ZrTa2W3 (P4/mmm)

ZrTa2W3 was modelled from ZrTa2Nb3 (P4/mmm) by replacing Nb by W.

Our DFT code relaxed the cell in r2SCAN, with our DFT code's soft PAW datasets, plane waves to 500 eV, Gaussian smearing of 0.1 eV. A copy was also relaxed with the hybrid HSE06 (our DFT code).

Computing times, on virtual CPUs of a shared AMD EPYC server
Method | k-points | One run
r2SCAN (our DFT code) | 12×12×4 | 51 s on 1 CPU
MS1 (VASP) | 12×12×4 | not given
revTPSS (VASP) | 12×12×4 | not given
HSE03 (our DFT code) | 10×10×3 | 36 s on 4 CPUs
HSE06 (our DFT code) | 10×10×3 | 41 s on 4 CPUs
One run is the wall time to compute the 6-atom cell from scratch, at fixed geometry with those k-points, plus any analysis of its bands, orbitals and charges, which differs between methods.

The plasma energy is the unscreened one, from the bands' slopes on the Fermi surface, which was sampled on a fine grid of its own, and not on the k-mesh. It is not the plasmon's energy, which is shifted by transitions between bands. Among metals that have been measured, Drude fits to optical data mostly come within 10% of such values for simple and noble metals. They are up to about 40% lower for transition metals and their compounds, and lower still for strongly correlated ones. The mean over directions is a root mean square, and can be far from the value in any one direction: here the values in the basal plane and along c differ by a factor of up to 1.6. Spin-orbit coupling can matter with Ta and W: in tests on metals with 5d elements, it lowered the plasma energy by 5% typically and 17% at most. The resistivity is only the part that phonons cause in a perfect, ordered crystal, by the Boltzmann equation with harmonic phonons and no thermal expansion. In tests, half of 74 compounds measured 1.1 to 2 times r2SCAN's value, or 1.2 to 2.1 times PBEsol's, in part from their defects. A quarter measured more, carbides often several times as much, and a few about a third less than was computed. Spin-orbit coupling is left out, and can matter with Ta or W: in tests with Ta, W, Re, Ir and Pt, leaving it out put the resistivity 4 to 36% low. The mean over directions is the inverse of the mean conductivity, and is near a polycrystal's value. HSE06 tends to make a metal's bands too wide and its moments too large, so a GGA is often nearer to measurement.

The crystal is tetragonal (P4/mmm). Its primitive cell in extended XYZ format, in Å:
6
Lattice="3.2514 0 0 0 3.2514 0 0 0 9.906" pbc="T T T"
Zr 0 0 0
W 1.626 1.626 4.953
W 1.626 1.626 1.793
W 1.626 1.626 8.113
Ta 0 0 3.333
Ta 0 0 6.573

At 0 K, r2SCAN finds no imaginary vibration in a supercell of 192 atoms, though the machine-learned potential SevenNet-0 finds a vibration that is very soft or unstable. In r2SCAN it is unstable against its elements.

Formation energy (eV/atom): r2SCAN gives 0.042, HSE06 gives 0.068
Volume per atom (Å³): r2SCAN gives 17.45, HSE06 gives 17.38
Resistivity from phonons at 300 K (mean over directions), in μΩ cm: r2SCAN gives 14.9
Drude plasma energy (mean over directions), in eV: r2SCAN gives 6.79

It has no band gap in r2SCAN. It has none in HSE03 or HSE06 either.